Relaxed structures: MgZn3O4

One point defect at a time was put into MgZn3O4: O vacancy (site 1 of 4); O interstitial; Li interstitial. The perfect cell has 32 atoms. Its lattice was held, and the atoms relaxed.

A neutral O vacancy (site 1 of 4) in MgZn3O4 (Pm), 32-atom cell, relaxed in PBEsol (VASP):
31
Lattice="-5.193 0 5.6091 5.1935 0 5.6096 -5.1933 6.5126 -0.0002" pbc="T T T"
O -4.59 4.93 0.947
Zn 0.011 0.193 1.738
O -1.991 3.244 1.849
Zn -2.586 0 3.725
O 0.61 0.009 3.662
Zn 2.613 0.007 3.742
O 0.61 3.247 3.662
Zn -2.586 3.256 3.725
O -4.585 3.209 3.804
Zn 0.011 1.628 4.632
O -1.981 1.628 4.675
O -7.183 4.888 4.678
Zn -5.192 4.9 4.652
O -1.99 4.88 4.678
Zn 0.001 4.869 4.652
Zn -5.166 1.628 4.923
O 0.568 1.628 6.545
Mg -2.457 1.628 6.558
Mg 2.553 1.628 6.557
O -4.589 4.839 6.556
Mg -7.788 4.883 6.557
Mg -2.595 4.886 6.557
Zn -5.182 3.064 7.347
O 3.202 0.012 7.459
O -1.982 3.264 7.474
Zn 0.007 3.287 7.524
O -7.176 6.505 7.474
Zn -5.186 6.482 7.524
O 0.609 0.047 9.413
Zn -2.58 3.25 9.351
O -1.98 1.628 10.308

A neutral O interstitial in MgZn3O4 (Pm), 32-atom cell, relaxed in PBEsol (VASP):
33
Lattice="-5.193 0 5.6091 5.1935 0 5.6096 -5.1933 6.5126 -0.0002" pbc="T T T"
O -4.44 4.842 0.976
Zn 0.311 0 1.906
O -1.984 3.17 1.918
O 0.655 0 3.806
Zn 2.675 0 3.826
O -4.603 3.237 3.791
Zn -2.625 3.197 3.763
O 0.59 3.276 3.791
Zn -2.752 0 4.127
Zn -0.007 1.631 4.685
O -2.05 4.816 4.696
Zn -5.201 4.882 4.685
O -1.975 1.64 4.766
Zn -5.272 1.673 4.794
Zn -0.079 4.84 4.794
O -7.168 4.873 4.765
Mg 2.496 1.642 6.56
O -4.439 1.671 6.585
O 0.511 1.658 6.578
O -4.683 4.855 6.578
Mg -2.697 4.87 6.559
Mg -2.469 1.673 6.657
Mg -7.663 4.839 6.657
O 3.65 0 6.88
O -1.976 0 7.547
Zn -5.21 3.212 7.532
O -1.984 3.343 7.527
Zn -0.017 3.301 7.533
Zn 0.032 0 7.572
O 2.435 0 7.792
Zn -2.625 3.315 9.372
O 0.476 0 9.513
O -2.05 1.697 10.306

A neutral Li interstitial in MgZn3O4 (Pm), 32-atom cell, relaxed in PBEsol (VASP):
33
Lattice="-5.193 0 5.6091 5.1935 0 5.6096 -5.1933 6.5126 -0.0002" pbc="T T T"
O -4.512 4.934 1.087
O -1.848 3.401 1.943
Zn -0.012 0.049 1.96
Zn -2.572 0.037 3.724
O 0.614 3.377 3.72
O 0.643 0.069 3.811
Zn 2.594 0.135 3.821
Zn -2.599 3.22 3.821
O -4.55 3.286 3.81
O -1.88 4.934 4.634
Zn -5.159 1.615 4.67
O -1.939 1.622 4.722
Zn 0.034 1.74 4.67
O -7.164 4.934 4.678
Zn -5.183 4.934 4.706
Zn 0.151 4.934 4.871
O -4.465 1.56 6.533
O 0.728 1.795 6.533
Mg -7.767 4.934 6.524
Mg -2.535 4.934 6.522
Mg -2.489 1.587 6.605
Mg 2.704 1.768 6.605
O -4.524 4.934 6.579
Zn 0.183 0.168 7.392
Zn -5.011 3.187 7.391
O 3.213 0.07 7.452
O -1.981 3.285 7.452
Zn -0.012 3.306 7.57
O -7.041 6.467 7.552
Li -6.239 4.934 8.495
Zn -2.572 3.318 9.333
O -4.579 6.491 9.329
O -1.939 1.733 10.331
